Computed properties of MnNiGa (I4mm)

MnNiGa was built from MnCoGa (I4mm) by replacing Co by Ni.

PBEsol: plane-wave DFT (our DFT code), gave the structure
OFR2: meta-GGA DFT (VASP), at the PBEsol geometry
r2SCAN: meta-GGA DFT (our DFT code), relaxed for itself

Computing times, on virtual CPUs of a shared Intel Xeon server
Method | k-points | One run
PBEsol (our DFT code) | 12×12×12 | 2.6 min on 1 CPU
OFR2 (VASP) | 12×12×12 | not given
r2SCAN (our DFT code) | 12×12×12 | 2.2 min on 1 CPU
PBEsol+DMFT (w2dynamics) | 20×20×20 | not given
One run is the wall time to compute the 3-atom cell from scratch, at fixed geometry with those k-points, plus any analysis of its bands, orbitals and charges, which differs between methods. DMFT's k-points and times are for primitive cells, which can have fewer atoms, and one run covers its bands and all the iterations of its loop.

The cell's proportions changed by 32% as it relaxed. The formation energy's elemental references include antiferromagnetic fcc Mn. The Fermi velocity is from interpolated bands, which at times puts it 10 to 20% too low. OFR2 is an orbital-free form of r2SCAN, made for metals, which takes the density's Laplacian in place of the kinetic energy density. The density of states is a broadened average over interpolated bands, and can be 20% or more from the value at the Fermi level itself. Bulk MnNiGa was computed with parallel spins. At its relaxed geometry under PBEsol, the lower of two antiparallel starts ends within 15 meV per magnetic atom, so the true order is left open.

Property | Method and value
Formation energy (eV/atom) | PBEsol gives −0.163
Spin moment per atom (μB) | PBEsol gives 0.91, OFR2 gives 1.00, r2SCAN gives 1.40
Volume per atom (Å³) | PBEsol gives 11.87
Bulk modulus (GPa) | PBEsol gives 156
Density of states at E_F (states/eV per atom) | PBEsol gives 0.72, OFR2 gives 0.64, r2SCAN gives 0.47
Shear modulus (GPa) | PBEsol gives 69
Debye temperature from elasticity (K) | PBEsol gives 413
Highest phonon at Γ (cm⁻¹) | PBEsol gives 265
Mean Fermi velocity (10⁵ m/s) | PBEsol gives 3.0, OFR2 gives 3.2, r2SCAN gives 5.2

It has no band gap in PBEsol, and the states at the Fermi level are mainly Mn d and Ni d. The hybrid HSE12s in our DFT code has no result, as it relaxes the crystal to another structure. The machine-learned potential PET-OMat-S has no result, as it relaxes the crystal to another structure. Dynamical mean-field theory (PBEsol+DMFT in w2dynamics; U = 6 eV and J = 0.76 eV on Mn d; U = 8.5 eV and J = 0.93 eV on Ni d) describes the paramagnet at 600 K. Such results depend on U and J. The paramagnet is a bad metal, in which d electrons of Mn scatter too strongly to form quasiparticles, so it has no mass enhancement. It has unscreened d moments of up to 2.8 μB.

At 0 K, PBEsol finds no imaginary vibration at the zone centre.

Tetragonal, I4mm (No. 107), with a = 2.688 Å, c = 9.857 Å
Mn 2a (0, 0, 0.997)
Ni 2a (0, 0, 0.662)
Ga 2a (0, 0, 0.323)